Relaxed structures: Sn2GeSiO8

Biaxial strain was applied to Sn2GeSiO8 in the (100) plane. Positive strain is tensile. Indices refer to the conventional cell of the ordered crystal (C2). The atoms and the rest of the lattice relaxed, so that the only stress is the imposed one.

Sn2GeSiO8 (C2), -0.75% biaxial strain in the (100) plane, relaxed in PBEsol (VASP):
{"group": "C2", "cell": {"a": 7.094, "b": 6.975, "c": 7.611, "beta": 90.37}, "sites": [["Ge", "2a", 0, 0.3376, 0], ["O", "4c", 0.0064, 0.2138, 0.2015], ["O", "4c", 0.0107, 0.7829, 0.3167], ["O", "4c", 0.1896, 0.5283, 0.5237], ["O", "4c", 0.2038, 0.4789, 0.9741], ["Si", "2b", 0, 0.66, 0.5], ["Sn", "4c", 0.1745, 0.9972, 0.2552]]}

Sn2GeSiO8 (C2), +0.75% biaxial strain in the (100) plane, relaxed in PBEsol (VASP):
{"group": "C2", "cell": {"a": 6.998, "b": 7.08, "c": 7.726, "beta": 90.35}, "sites": [["Ge", "2a", 0, 0.3324, 0], ["O", "4c", 0.0076, 0.2119, 0.1992], ["O", "4c", 0.0121, 0.7851, 0.3192], ["O", "4c", 0.1913, 0.5339, 0.5254], ["O", "4c", 0.2052, 0.4734, 0.972], ["Si", "2b", 0, 0.6647, 0.5], ["Sn", "4c", 0.1752, 0.9972, 0.2553]]}

Sn2GeSiO8 (C2), +1.5% biaxial strain in the (100) plane, relaxed in PBEsol (VASP):
{"group": "C2", "cell": {"a": 6.967, "b": 7.133, "c": 7.783, "beta": 90.34}, "sites": [["Ge", "2a", 0, 0.3297, 0], ["O", "4c", 0.0086, 0.2105, 0.1979], ["O", "4c", 0.0134, 0.7865, 0.3205], ["O", "4c", 0.1916, 0.5368, 0.5266], ["O", "4c", 0.2053, 0.4705, 0.9707], ["Si", "2b", 0, 0.6672, 0.5], ["Sn", "4c", 0.1761, 0.9973, 0.2553]]}

Sn2GeSiO8 (C2), +1.5% biaxial strain in the (100) plane, other dimensions held, relaxed in PBEsol (VASP):
{"group": "C2", "cell": {"a": 7.04, "b": 7.133, "c": 7.783, "beta": 90.37}, "sites": [["Ge", "2a", 0, 0.3289, 0], ["O", "4c", 0.0106, 0.2089, 0.1973], ["O", "4c", 0.0154, 0.7879, 0.3209], ["O", "4c", 0.1893, 0.5378, 0.5279], ["O", "4c", 0.2031, 0.4696, 0.9699], ["Si", "2b", 0, 0.6683, 0.5], ["Sn", "4c", 0.1779, 0.9972, 0.2552]]}
